Relaxed structures: Hf5Co2Au

In Hf5Co2Au, one Au atom in 4 was replaced by Cu or Ga. All runs used one cell of 32 atoms, in which the atoms and the lattice relaxed.

Hf5Co2Au (I4/mcm), relaxed in r2SCAN+SOC:
{"group": "I4/mcm", "cell": {"a": 7.163, "c": 11.358}, "sites": [["Au", "4a", 0, 0, 0.25], ["Co", "8h", 0.1318, 0.3682, 0], ["Hf", "4c", 0, 0, 0], ["Hf", "16l", 0.1551, 0.3449, 0.3609]]}

Hf5Co2Au (I4/mcm), relaxed in HSE06:
{"group": "I4/mcm", "cell": {"a": 7.25, "c": 11.233}, "sites": [["Au", "4a", 0, 0, 0.25], ["Co", "8h", 0.1304, 0.3696, 0], ["Hf", "4c", 0, 0, 0], ["Hf", "16l", 0.1533, 0.3467, 0.3622]]}

Hf5Co2Au (I4/mcm), relaxed in HISS:
{"group": "I4/mcm", "cell": {"a": 7.258, "c": 11.161}, "sites": [["Au", "4a", 0, 0, 0.25], ["Co", "8h", 0.1302, 0.3698, 0], ["Hf", "4c", 0, 0, 0], ["Hf", "16l", 0.1531, 0.3469, 0.3627]]}

Cu substituting for Au in Hf5Co2Au (I4/mcm), 1 in 4, relaxed in r2SCAN:
{"group": "P422", "cell": {"a": 7.179, "c": 11.257}, "sites": [["Au", "1b", 0, 0, 0.5], ["Au", "1c", 0.5, 0.5, 0], ["Au", "1d", 0.5, 0.5, 0.5], ["Co", "8p", 0.1316, 0.368, 0.7534], ["Cu", "1a", 0, 0, 0], ["Hf", "2g", 0, 0, 0.2454], ["Hf", "2h", 0.5, 0.5, 0.2486], ["Hf", "8p", 0.1525, 0.3419, 0.1081], ["Hf", "8p", 0.1547, 0.3448, 0.3875]]}

Cu substituting for Au in Hf5Co2Au (I4/mcm), 1 in 4, relaxed in PBEsol:
{"group": "P422", "cell": {"a": 7.1, "c": 11.248}, "sites": [["Au", "1b", 0, 0, 0.5], ["Au", "1c", 0.5, 0.5, 0], ["Au", "1d", 0.5, 0.5, 0.5], ["Co", "8p", 0.131, 0.3686, 0.7535], ["Cu", "1a", 0, 0, 0], ["Hf", "2g", 0, 0, 0.245], ["Hf", "2h", 0.5, 0.5, 0.2486], ["Hf", "8p", 0.1529, 0.3414, 0.1071], ["Hf", "8p", 0.1548, 0.3439, 0.3885]]}

Cu substituting for Au in Hf5Co2Au (I4/mcm), 1 in 4, relaxed in r2SCAN+SOC:
{"group": "P422", "cell": {"a": 7.162, "c": 11.263}, "sites": [["Au", "1b", 0, 0, 0.5], ["Au", "1c", 0.5, 0.5, 0], ["Au", "1d", 0.5, 0.5, 0.5], ["Co", "8p", 0.1315, 0.3678, 0.7534], ["Cu", "1a", 0, 0, 0], ["Hf", "2g", 0, 0, 0.2457], ["Hf", "2h", 0.5, 0.5, 0.2487], ["Hf", "8p", 0.1536, 0.3425, 0.1081], ["Hf", "8p", 0.155, 0.3444, 0.3877]]}

Cu substituting for Au in Hf5Co2Au (I4/mcm), 1 in 4, relaxed in HSE06:
{"group": "P422", "cell": {"a": 7.248, "c": 11.151}, "sites": [["Au", "1b", 0, 0, 0.5], ["Au", "1c", 0.5, 0.5, 0], ["Au", "1d", 0.5, 0.5, 0.5], ["Co", "8p", 0.1302, 0.3688, 0.7539], ["Cu", "1a", 0, 0, 0], ["Hf", "2g", 0, 0, 0.2457], ["Hf", "2h", 0.5, 0.5, 0.2496], ["Hf", "8p", 0.153, 0.3458, 0.3864], ["Hf", "8p", 0.1531, 0.3451, 0.1096]]}

Cu substituting for Au in Hf5Co2Au (I4/mcm), 1 in 4, relaxed in HISS:
{"group": "P422", "cell": {"a": 7.258, "c": 11.072}, "sites": [["Au", "1b", 0, 0, 0.5], ["Au", "1c", 0.5, 0.5, 0], ["Au", "1d", 0.5, 0.5, 0.5], ["Co", "8p", 0.1301, 0.3689, 0.7545], ["Cu", "1a", 0, 0, 0], ["Hf", "2g", 0, 0, 0.2456], ["Hf", "2h", 0.5, 0.5, 0.2499], ["Hf", "8p", 0.1528, 0.3459, 0.3858], ["Hf", "8p", 0.1536, 0.3458, 0.11]]}

Ga substituting for Au in Hf5Co2Au (I4/mcm), 1 in 4, relaxed in r2SCAN:
{"group": "P422", "cell": {"a": 7.166, "c": 11.377}, "sites": [["Au", "1b", 0, 0, 0.5], ["Au", "1c", 0.5, 0.5, 0], ["Au", "1d", 0.5, 0.5, 0.5], ["Co", "8p", 0.1319, 0.3687, 0.7507], ["Ga", "1a", 0, 0, 0], ["Hf", "2g", 0, 0, 0.2494], ["Hf", "2h", 0.5, 0.5, 0.2498], ["Hf", "8p", 0.1548, 0.343, 0.1104], ["Hf", "8p", 0.1557, 0.3452, 0.3882]]}

Ga substituting for Au in Hf5Co2Au (I4/mcm), 1 in 4, relaxed in PBEsol:
{"group": "P422", "cell": {"a": 7.074, "c": 11.412}, "sites": [["Au", "1b", 0, 0, 0.5], ["Au", "1c", 0.5, 0.5, 0], ["Au", "1d", 0.5, 0.5, 0.5], ["Co", "8p", 0.1312, 0.3697, 0.7507], ["Ga", "1a", 0, 0, 0], ["Hf", "2g", 0, 0, 0.2487], ["Hf", "2h", 0.5, 0.5, 0.25], ["Hf", "8p", 0.1555, 0.3424, 0.109], ["Hf", "8p", 0.1562, 0.3439, 0.3891]]}

Ga substituting for Au in Hf5Co2Au (I4/mcm), 1 in 4, relaxed in r2SCAN+SOC:
{"group": "P422", "cell": {"a": 7.146, "c": 11.393}, "sites": [["Au", "1b", 0, 0, 0.5], ["Au", "1c", 0.5, 0.5, 0], ["Au", "1d", 0.5, 0.5, 0.5], ["Co", "8p", 0.1318, 0.3686, 0.7508], ["Ga", "1a", 0, 0, 0], ["Hf", "2g", 0, 0, 0.2494], ["Hf", "2h", 0.5, 0.5, 0.2499], ["Hf", "8p", 0.1559, 0.3433, 0.1103], ["Hf", "8p", 0.1561, 0.3448, 0.3884]]}

Ga substituting for Au in Hf5Co2Au (I4/mcm), 1 in 4, relaxed in HSE06:
{"group": "P422", "cell": {"a": 7.235, "c": 11.265}, "sites": [["Au", "1b", 0, 0, 0.5], ["Au", "1c", 0.5, 0.5, 0], ["Au", "1d", 0.5, 0.5, 0.5], ["Co", "8p", 0.1305, 0.3701, 0.751], ["Ga", "1a", 0, 0, 0], ["Hf", "2g", 0, 0, 0.2499], ["Hf", "2h", 0.5, 0.5, 0.2501], ["Hf", "8p", 0.1536, 0.3443, 0.1118], ["Hf", "8p", 0.1545, 0.3467, 0.3871]]}

Ga substituting for Au in Hf5Co2Au (I4/mcm), 1 in 4, relaxed in HISS:
{"group": "P422", "cell": {"a": 7.25, "c": 11.171}, "sites": [["Au", "1b", 0, 0, 0.5], ["Au", "1c", 0.5, 0.5, 0], ["Au", "1d", 0.5, 0.5, 0.5], ["Co", "8p", 0.1301, 0.3702, 0.7515], ["Ga", "1a", 0, 0, 0], ["Hf", "2g", 0, 0, 0.2496], ["Hf", "2h", 0.5, 0.5, 0.2504], ["Hf", "8p", 0.1535, 0.3445, 0.1123], ["Hf", "8p", 0.1546, 0.3474, 0.3867]]}
